Relaxed structures: TiMnCo4

One point defect at a time was put into TiMnCo4: Ti vacancy; Ti-on-Mn antisite. The perfect cell has 24 atoms. Its lattice was held, and the atoms relaxed.

TiMnCo4 (F-43m), spin-polarized, relaxed in SOGGA (VASP):
{"group": "F-43m", "cell": {"a": 6.519}, "sites": [["Co", "16e", 0.1246, 0.1246, 0.6246], ["Mn", "4c", 0.25, 0.25, 0.25], ["Ti", "4a", 0, 0, 0]]}

A neutral Ti vacancy in TiMnCo4 (F-43m), 24-atom cell, spin-polarized, relaxed in PBEsol (our DFT code):
{"group": "P-43m", "cell": {"a": 6.54}, "sites": [["Co", "4e", 0.3757, 0.3757, 0.6243], ["Co", "12i", 0.1243, 0.1243, 0.6262], ["Mn", "4e", 0.2447, 0.2447, 0.2447], ["Ti", "3c", 0, 0.5, 0.5]]}

A neutral Ti vacancy in TiMnCo4 (F-43m), 24-atom cell, spin-polarized, relaxed in SOGGA (VASP):
{"group": "P-43m", "cell": {"a": 6.519}, "sites": [["Co", "4e", 0.3757, 0.3757, 0.6243], ["Co", "12i", 0.1243, 0.1243, 0.6262], ["Mn", "4e", 0.245, 0.245, 0.245], ["Ti", "3c", 0, 0.5, 0.5]]}

A neutral Ti vacancy in TiMnCo4 (F-43m), 24-atom cell, spin-polarized, relaxed in r2SCAN (our DFT code) (doubtful):
{"group": "P-43m", "cell": {"a": 6.648}, "sites": [["Co", "4e", 0.3756, 0.3756, 0.6244], ["Co", "12i", 0.1244, 0.1244, 0.6257], ["Mn", "4e", 0.2423, 0.2423, 0.2423], ["Ti", "3c", 0, 0.5, 0.5]]}

A neutral Ti-on-Mn antisite in TiMnCo4 (F-43m), 24-atom cell, spin-polarized, relaxed in PBEsol (our DFT code) (doubtful):
{"group": "P-43m", "cell": {"a": 6.54}, "sites": [["Co", "4e", 0.3741, 0.3741, 0.3741], ["Co", "12i", 0.1247, 0.1247, 0.3739], ["Mn", "3c", 0, 0.5, 0.5], ["Ti", "1a", 0, 0, 0], ["Ti", "4e", 0.2559, 0.2559, 0.7441]]}

A neutral Ti-on-Mn antisite in TiMnCo4 (F-43m), 24-atom cell, spin-polarized, relaxed in SOGGA (VASP):
{"group": "P-43m", "cell": {"a": 6.519}, "sites": [["Co", "4e", 0.3741, 0.3741, 0.3741], ["Co", "12i", 0.1248, 0.1248, 0.374], ["Mn", "3c", 0, 0.5, 0.5], ["Ti", "1a", 0, 0, 0], ["Ti", "4e", 0.2557, 0.2557, 0.7443]]}

A neutral Ti-on-Mn antisite in TiMnCo4 (F-43m), 24-atom cell, spin-polarized, relaxed in r2SCAN (our DFT code) (doubtful):
{"group": "P-43m", "cell": {"a": 6.648}, "sites": [["Co", "4e", 0.3743, 0.3743, 0.3743], ["Co", "12i", 0.125, 0.125, 0.3746], ["Mn", "3c", 0, 0.5, 0.5], ["Ti", "1a", 0, 0, 0], ["Ti", "4e", 0.2544, 0.2544, 0.7456]]}
